Computed properties of Cr2MnPt3Ni2 (Cmmm)

This crystal was built from Fe2CoPt3Ni2 (Cmmm; itself made from FePt2Ni by substitution) by replacing Co by Mn, then replacing Fe by Cr.

VASP relaxed the cell in PBEsol, with PBE PAW potentials (Cr_pv, Mn_pv, Ni, Pt), a 500 eV cutoff, Gaussian smearing of 0.1 eV. That geometry also served for LDA (Quantum ESPRESSO). A copy was also relaxed with the machine-learned potential PET-OMat-S.

Computing times, on virtual CPUs of a shared Intel Xeon server
Method | k-points | One run
PBEsol (VASP) | 7×7×9 | not given
LDA (Quantum ESPRESSO) | 7×7×9 | 5.3 min on 8 CPUs
PET-OMat-S | n/a | under 1 s on 1 CPU
One run is the wall time to compute the 8-atom cell from scratch, at fixed geometry with those k-points, plus any analysis of its bands, orbitals and charges, which differs between methods.

The formation energy's elemental references include antiferromagnetic fcc Mn. The density of states is a broadened average over interpolated bands, and can be 20% or more from the value at the Fermi level itself. Bulk Cr2MnPt3Ni2 was computed with parallel spins. At its relaxed geometry under PBEsol, one antiparallel start ends about 220 meV per magnetic atom lower, so the moment, gap and stability given are not the ground state's.

{"space_group": "Cmmm (No. 65)", "abc_angstrom": [7.371, 7.482, 3.769], "angles": [90, 90, 90], "sites": [["Cr", "4i", 0, 0.2627, 0], ["Mn", "2d", 0, 0, 0.5], ["Ni", "4f", 0.25, 0.25, 0.5], ["Pt", "2c", 0, 0.5, 0.5], ["Pt", "4g", 0.2319, 0, 0]]}

Property | PBEsol | PET-OMat-S | LDA
Formation energy (eV/atom) | −0.077 | −0.186 | n/a
Spin moment per atom (μB) | 1.12 | n/a | 0.75
Volume per atom (Å³) | 12.99 | 13.48 | n/a
Bulk modulus (GPa) | n/a | 153 | n/a
Density of states at E_F (states/eV per atom) | 1.25 | n/a | 1.56

It has no band gap in PBEsol, and the states at the Fermi level are mainly Cr d and Ni d. In Quantum ESPRESSO, PBEsol converged to another spin state.

At 0 K, PET-OMat-S finds no imaginary vibration in a supercell of 64 atoms.